Relaxed structures: TaNb2N3

One point defect at a time was put into strained TaNb2N3: N vacancy (next to 6 Nb); Nb vacancy; O interstitial. The perfect cell has 24 atoms. Its lattice was held, and the atoms relaxed.

A neutral N vacancy (next to 6 Nb) in TaNb2N3 (P-6m2), under +1.5% of biaxial strain in the (0001) plane, 24-atom cell, relaxed in PBEsol (VASP):
{"group": "P-6m2", "cell": {"a": 5.95, "c": 8.542}, "sites": [["N", "2g", 0, 0, 0.3324], ["N", "3j", 0.5, 0.0001, 0], ["N", "6n", 0.0004, 0.5002, 0.3354], ["Nb", "2i", "2/3", "1/3", 0.1656], ["Nb", "6n", 0.1681, 0.3361, 0.1675], ["Ta", "1f", "2/3", "1/3", 0.5], ["Ta", "3k", 0.1663, 0.3327, 0.5]]}

A neutral Nb vacancy in TaNb2N3 (P-6m2), under +1.5% of biaxial strain in the (0001) plane, 24-atom cell, relaxed in PBEsol (VASP):
{"group": "P3m1", "cell": {"a": 5.95, "c": 8.542}, "sites": [["N", "1b", "1/3", "2/3", 0.3343], ["N", "1b", "1/3", "2/3", 0.6692], ["N", "1b", "1/3", "2/3", 0.9961], ["N", "3d", 0.33, 0.165, 0.3343], ["N", "3d", 0.352, 0.176, 0.6616], ["N", "3d", 0.3526, 0.1763, 0.0042], ["Nb", "1a", 0, 0, 0.153], ["Nb", "3d", 0.5016, 0.0033, 0.1662], ["Nb", "3d", 0.5056, 0.0112, 0.8337], ["Ta", "1a", 0, 0, 0.5139], ["Ta", "3d", 0.5013, 0.0026, 0.4998]]}

A neutral O interstitial in TaNb2N3 (P-6m2), under +1.5% of biaxial strain in the (0001) plane, 24-atom cell, relaxed in PBEsol (VASP):
{"group": "P3m1", "cell": {"a": 5.95, "c": 8.542}, "sites": [["N", "1a", 0, 0, 0.3308], ["N", "1a", 0, 0, 0.6604], ["N", "1a", 0, 0, 0.9991], ["N", "3d", 0.0033, 0.5017, 0.3306], ["N", "3d", 0.5092, 0.0185, 0.6542], ["N", "3d", 0.5094, 0.0187, 0.0053], ["Nb", "1c", "2/3", "1/3", 0.1659], ["Nb", "1c", "2/3", "1/3", 0.83], ["Nb", "3d", 0.155, 0.31, 0.8304], ["Nb", "3d", 0.1673, 0.3346, 0.1634], ["O", "1b", "1/3", "2/3", 0.8297], ["Ta", "1c", "2/3", "1/3", 0.4937], ["Ta", "3d", 0.1674, 0.3348, 0.4962]]}
